YLuNb2O8 (Cm)

This crystal was modelled from AlNbO4 (C2/m) by replacing 50% of the Al by Lu in an ordered pattern, then replacing Al by Y.

We optimised the atoms and lattice with plane-wave HSE06 in our DFT code, keeping the symmetry. For comparison we relaxed it with r2SCAN (our DFT code) and the machine-learned potential MACE-MPA-0.

Computing times, on virtual CPUs of a shared AMD EPYC server
Method | k-points | One run
HSE06 (our DFT code) | 4×4×3 | 66 s on 2 CPUs
r2SCAN (our DFT code) | 7×7×4 | 2 min on 1 CPU
r2SCAN+D3(BJ)-ATM (our DFT code) | 7×7×4 | 80 s on 1 CPU
TPSSh (VASP) | 4×4×2 | not given
MACE-MPA-0 | n/a | under 1 s on 1 CPU
One run is the wall time to compute the 12-atom cell from scratch, at fixed geometry with those k-points, plus any analysis of its bands, orbitals and charges, which differs between methods. Semilocal runs correct the energies, forces and stresses of HSE06 (our DFT code) for a coarse k-mesh, and a single run's time leaves them out.

The HSE06 k-mesh is coarse, which can put its gap about 0.05 eV off.

data_YLuNb2O8
_symmetry_space_group_name_H-M 'Cm'
_symmetry_Int_Tables_number 8
_cell_length_a 13.37
_cell_length_b 3.954
_cell_length_c 7.079
_cell_angle_alpha 90
_cell_angle_beta 106.44
_cell_angle_gamma 90
loop_
_atom_site_label
_atom_site_fract_x
_atom_site_fract_y
_atom_site_fract_z
O1 0.0491 0 0.3669
O2 0.9518 0 0.631
O3 0.1337 0 0.9731
O4 0.8691 0 0.0299
O5 0.2392 0 0.6379
O6 0.7579 0 0.3567
O7 0.3757 0 0.31
O8 0.6228 0 0.693
Lu1 0.1958 0 0.2883
Y1 0.8042 0 0.7114
Nb1 0.0981 0 0.7081
Nb2 0.9026 0 0.2938

Band gap (eV): HSE06 gives 4.96, r2SCAN gives 3.79
Formation energy (eV/atom): HSE06 gives −3.216, r2SCAN gives −3.349, MACE-MPA-0 gives −3.228
Volume per atom (Å³): HSE06 gives 14.96, r2SCAN gives 15.04, MACE-MPA-0 gives 15.58
Bulk modulus (GPa): MACE-MPA-0 gives 129

In HSE06 the gap is indirect. TASK in the program GPAW has no result, as it didn't converge within the allowed steps.

At 0 K, HSE06 finds it unstable, with imaginary vibration at the zone centre (down to 31i cm⁻¹), though PBEsol in our DFT code finds no imaginary vibration at the zone centre.